Relaxed structures: Hf2Ti3CN4

In Hf2Ti3CN4, every Ti atom was replaced by Cr or Zr. Each began in the structure of Hf2Ti3CN4, and the atoms and the lattice relaxed within its symmetry.

Hf2Cr3CN4 (R-3m), spin-polarized, relaxed in PBEsol (VASP):
{"group": "R-3m", "cell": {"a": 3.082, "c": 35.855}, "sites": [["C", "3b", 0, 0, 0.5], ["Cr", "3a", 0, 0, 0], ["Cr", "6c", 0, 0, 0.3958], ["Hf", "6c", 0, 0, 0.2044], ["N", "6c", 0, 0, 0.0922], ["N", "6c", 0, 0, 0.3026]]}

Hf2Zr3CN4 (R-3m), relaxed in PBEsol (VASP):
{"group": "R-3m", "cell": {"a": 3.222, "c": 39.388}, "sites": [["C", "3b", 0, 0, 0.5], ["Hf", "6c", 0, 0, 0.1997], ["N", "6c", 0, 0, 0.1003], ["N", "6c", 0, 0, 0.2998], ["Zr", "3a", 0, 0, 0], ["Zr", "6c", 0, 0, 0.3997]]}

Hf2Cr3CN4 (R-3m), held on the lattice of Hf2Ti3CN4, spin-polarized, relaxed in r2SCAN (VASP):
{"group": "R-3m", "cell": {"a": 3.112, "c": 37.672}, "sites": [["C", "3b", 0, 0, 0.5], ["Cr", "3a", 0, 0, 0], ["Cr", "6c", 0, 0, 0.3967], ["Hf", "6c", 0, 0, 0.2025], ["N", "6c", 0, 0, 0.0948], ["N", "6c", 0, 0, 0.3013]]}

Hf2Cr3CN4 (R-3m), held on the lattice of Hf2Ti3CN4, spin-polarized, relaxed in PBEsol (VASP):
{"group": "R-3m", "cell": {"a": 3.092, "c": 37.411}, "sites": [["C", "3b", 0, 0, 0.5], ["Cr", "3a", 0, 0, 0], ["Cr", "6c", 0, 0, 0.3968], ["Hf", "6c", 0, 0, 0.2034], ["N", "6c", 0, 0, 0.0935], ["N", "6c", 0, 0, 0.3019]]}
